Relaxed structures: WPd6Ga

Biaxial strain was applied to WPd6Ga in the (100) plane. Positive strain is tensile. The atoms and the rest of the lattice relaxed, so that the only stress is the imposed one.

WPd6Ga (P4/mmm), -2% biaxial strain in the (100) plane, relaxed in r2SCAN (VASP):
{"group": "Pmmm", "cell": {"a": 3.811, "b": 3.975, "c": 7.685}, "sites": [["Ga", "1c", 0, 0, 0.5], ["Pd", "1f", 0.5, 0.5, 0], ["Pd", "1h", 0.5, 0.5, 0.5], ["Pd", "2r", 0, 0.5, 0.2448], ["Pd", "2s", 0.5, 0, 0.247], ["W", "1a", 0, 0, 0]]}

WPd6Ga (P4/mmm), -2% biaxial strain in the (100) plane, relaxed in PBEsol (GPAW):
{"group": "Pmmm", "cell": {"a": 3.786, "b": 3.949, "c": 7.623}, "sites": [["Ga", "1c", 0, 0, 0.5], ["Pd", "1f", 0.5, 0.5, 0], ["Pd", "1h", 0.5, 0.5, 0.5], ["Pd", "2r", 0, 0.5, 0.245], ["Pd", "2s", 0.5, 0, 0.2474], ["W", "1a", 0, 0, 0]]}

WPd6Ga (P4/mmm), -1% biaxial strain in the (100) plane, relaxed in r2SCAN (VASP):
{"group": "Pmmm", "cell": {"a": 3.85, "b": 3.932, "c": 7.764}, "sites": [["Ga", "1c", 0, 0, 0.5], ["Pd", "1f", 0.5, 0.5, 0], ["Pd", "1h", 0.5, 0.5, 0.5], ["Pd", "2r", 0, 0.5, 0.2445], ["Pd", "2s", 0.5, 0, 0.2456], ["W", "1a", 0, 0, 0]]}

WPd6Ga (P4/mmm), -1% biaxial strain in the (100) plane, relaxed in PBEsol (GPAW):
{"group": "Pmmm", "cell": {"a": 3.825, "b": 3.906, "c": 7.701}, "sites": [["Ga", "1c", 0, 0, 0.5], ["Pd", "1f", 0.5, 0.5, 0], ["Pd", "1h", 0.5, 0.5, 0.5], ["Pd", "2r", 0, 0.5, 0.2447], ["Pd", "2s", 0.5, 0, 0.246], ["W", "1a", 0, 0, 0]]}

WPd6Ga (P4/mmm), +1% biaxial strain in the (100) plane, relaxed in r2SCAN (VASP):
{"group": "Pmmm", "cell": {"a": 3.844, "b": 3.927, "c": 7.92}, "sites": [["Ga", "1c", 0, 0, 0.5], ["Pd", "1f", 0.5, 0.5, 0], ["Pd", "1h", 0.5, 0.5, 0.5], ["Pd", "2r", 0, 0.5, 0.2432], ["Pd", "2s", 0.5, 0, 0.2441], ["W", "1a", 0, 0, 0]]}

WPd6Ga (P4/mmm), +1% biaxial strain in the (100) plane, relaxed in PBEsol (GPAW):
{"group": "Pmmm", "cell": {"a": 3.82, "b": 3.902, "c": 7.856}, "sites": [["Ga", "1c", 0, 0, 0.5], ["Pd", "1f", 0.5, 0.5, 0], ["Pd", "1h", 0.5, 0.5, 0.5], ["Pd", "2r", 0, 0.5, 0.2434], ["Pd", "2s", 0.5, 0, 0.2445], ["W", "1a", 0, 0, 0]]}

WPd6Ga (P4/mmm), +2% biaxial strain in the (100) plane, relaxed in r2SCAN (VASP):
{"group": "Pmmm", "cell": {"a": 3.799, "b": 3.966, "c": 7.999}, "sites": [["Ga", "1c", 0, 0, 0.5], ["Pd", "1f", 0.5, 0.5, 0], ["Pd", "1h", 0.5, 0.5, 0.5], ["Pd", "2r", 0, 0.5, 0.2422], ["Pd", "2s", 0.5, 0, 0.244], ["W", "1a", 0, 0, 0]]}

WPd6Ga (P4/mmm), +2% biaxial strain in the (100) plane, relaxed in PBEsol (GPAW):
{"group": "Pmmm", "cell": {"a": 3.776, "b": 3.941, "c": 7.934}, "sites": [["Ga", "1c", 0, 0, 0.5], ["Pd", "1f", 0.5, 0.5, 0], ["Pd", "1h", 0.5, 0.5, 0.5], ["Pd", "2r", 0, 0.5, 0.2423], ["Pd", "2s", 0.5, 0, 0.2445], ["W", "1a", 0, 0, 0]]}

WPd6Ga (P4/mmm), +2% biaxial strain in the (100) plane, other dimensions held, relaxed in r2SCAN (VASP):
{"group": "Pmmm", "cell": {"a": 3.888, "b": 3.966, "c": 7.999}, "sites": [["Ga", "1c", 0, 0, 0.5], ["Pd", "1f", 0.5, 0.5, 0], ["Pd", "1h", 0.5, 0.5, 0.5], ["Pd", "2r", 0, 0.5, 0.2414], ["Pd", "2s", 0.5, 0, 0.2421], ["W", "1a", 0, 0, 0]]}

WPd6Ga (P4/mmm), +2% biaxial strain in the (100) plane, other dimensions held, relaxed in PBEsol (GPAW):
{"group": "Pmmm", "cell": {"a": 3.864, "b": 3.941, "c": 7.934}, "sites": [["Ga", "1c", 0, 0, 0.5], ["Pd", "1f", 0.5, 0.5, 0], ["Pd", "1h", 0.5, 0.5, 0.5], ["Pd", "2r", 0, 0.5, 0.2417], ["Pd", "2s", 0.5, 0, 0.2426], ["W", "1a", 0, 0, 0]]}
